Relaxed structures: SiGe5N8

One point defect at a time was put into SiGe5N8: Ge vacancy (site 3 of 5); Cu interstitial. The perfect cell has 28 atoms. Its lattice was held, and the atoms relaxed.

A neutral Ge vacancy (site 3 of 5) in SiGe5N8 (Pm), 28-atom cell, spin-polarized, relaxed in r2SCAN (VASP):
27
Lattice="0 0 -6.1043 3.9783 -6.9006 0 -7.9801 -0.0136 0" pbc="T T T"
Ge 1.461 -5.66 -5.11
Si -1.799 -5.296 -5.11
N -0.155 -4.845 -5.11
N -5.025 -4.649 -5.11
N -1.42 -2.203 -5.11
N -5.64 -0.14 -5.11
N 1.516 -6.674 -3.589
N -2.531 -4.822 -3.569
Ge -4.234 -4.059 -3.581
N 1.23 -2.479 -3.567
N -3.981 -2.247 -3.58
Ge -2.267 -1.596 -3.604
Ge -5.476 -1.162 -3.572
Ge 1.4 -5.696 -2.058
Si -1.709 -5.276 -2.058
N -0.1 -4.642 -2.058
N -5.147 -4.533 -2.058
Ge 0.239 -2.834 -2.058
N -1.395 -2.033 -2.058
N -5.51 -0.095 -2.058
N 1.516 -6.674 -0.527
N -2.531 -4.822 -0.548
Ge -4.234 -4.059 -0.535
N 1.23 -2.479 -0.549
N -3.981 -2.247 -0.537
Ge -2.267 -1.596 -0.513
Ge -5.476 -1.162 -0.545

A neutral Cu interstitial in SiGe5N8 (Pm), 28-atom cell, relaxed in r2SCAN (VASP):
29
Lattice="0 0 -6.1043 3.9783 -6.9006 0 -7.9801 -0.0136 0" pbc="T T T"
Ge 1.354 -5.717 -5.14
Si -1.68 -5.271 -5.141
N -5.055 -4.756 -5.141
N -0.094 -4.613 -5.141
Ge 0.27 -2.829 -5.14
N -1.345 -1.957 -5.141
N -5.565 -0.117 -5.141
N 1.227 -6.725 -3.622
N -2.459 -4.783 -3.625
Ge -4.221 -4.15 -3.627
N 1.216 -2.424 -3.622
N -3.977 -2.319 -3.584
Ge -2.285 -1.605 -3.621
Ge -5.418 -1.163 -3.628
Cu -3.993 -6.886 -2.09
Ge 1.329 -5.741 -2.088
Si -1.71 -5.25 -2.089
N -4.949 -4.945 -2.088
N -0.111 -4.614 -2.089
Ge 0.293 -2.832 -2.088
N -1.211 -1.729 -2.088
N -5.737 -0.12 -2.089
N 1.227 -6.724 -0.553
N -2.458 -4.783 -0.554
N 1.216 -2.424 -0.555
N -3.977 -2.319 -0.594
Ge -2.284 -1.604 -0.555
Ge -4.221 -4.15 -0.55
Ge -5.418 -1.162 -0.549

A neutral Cu interstitial in SiGe5N8 (Pm), 28-atom cell, relaxed in PBEsol (VASP):
29
Lattice="0 0 -6.1046 3.9808 -6.9023 0 -7.9835 -0.0126 0" pbc="T T T"
Ge 1.34 -5.733 -5.141
Si -1.689 -5.257 -5.141
N -5.061 -4.785 -5.141
N -0.093 -4.611 -5.141
Ge 0.288 -2.831 -5.141
N -1.319 -1.936 -5.141
N -5.588 -0.108 -5.141
N 1.185 -6.744 -3.622
N -2.466 -4.755 -3.627
Ge -4.242 -4.151 -3.627
N 1.252 -2.45 -3.622
N -3.975 -2.321 -3.58
Ge -2.273 -1.616 -3.618
Ge -5.409 -1.15 -3.628
Cu -3.969 -6.875 -2.089
Ge 1.318 -5.754 -2.088
Si -1.726 -5.234 -2.089
N -4.939 -4.995 -2.089
N -0.113 -4.611 -2.089
Ge 0.311 -2.829 -2.088
N -1.169 -1.681 -2.088
N -5.788 -0.112 -2.089
N 1.185 -6.744 -0.555
N -2.466 -4.755 -0.551
Ge -4.242 -4.151 -0.55
N 1.252 -2.45 -0.555
N -3.974 -2.321 -0.597
Ge -2.273 -1.615 -0.559
Ge -5.409 -1.15 -0.549
